Relaxed structures: WP

A uniaxial stress strained WP along [100]. Positive strain is tensile. The atoms and the rest of the lattice relaxed, so that the only stress is the imposed one.

WP (I41md), +1% uniaxial strain along [100], relaxed in PBEsol (VASP):
{"group": "Imm2", "cell": {"a": 3.2, "b": 3.243, "c": 11.066}, "sites": [["P", "2a", 0, 0, 0.4172], ["P", "2b", 0, 0.5, 0.1668], ["W", "2a", 0, 0, 0.9994], ["W", "2b", 0, 0.5, 0.7486]]}

WP (I41md), +2% uniaxial strain along [100], relaxed in PBEsol (VASP):
{"group": "Imm2", "cell": {"a": 3.191, "b": 3.275, "c": 11.025}, "sites": [["P", "2a", 0, 0, 0.1669], ["P", "2b", 0, 0.5, 0.4175], ["W", "2a", 0, 0, 0.748], ["W", "2b", 0, 0.5, 0.9996]]}

WP (I41md), +3% uniaxial strain along [100], relaxed in PBEsol (VASP):
{"group": "Imm2", "cell": {"a": 3.181, "b": 3.307, "c": 10.984}, "sites": [["P", "2a", 0, 0, 0.4179], ["P", "2b", 0, 0.5, 0.1669], ["W", "2a", 0, 0, 0.9999], ["W", "2b", 0, 0.5, 0.7474]]}

WP (I41md), +3% uniaxial strain along [100], other dimensions held, relaxed in PBEsol (VASP):
{"group": "Imm2", "cell": {"a": 3.21, "b": 3.307, "c": 11.105}, "sites": [["P", "2a", 0, 0, 0.1668], ["P", "2b", 0, 0.5, 0.4176], ["W", "2a", 0, 0, 0.7478], ["W", "2b", 0, 0.5, 0.9998]]}
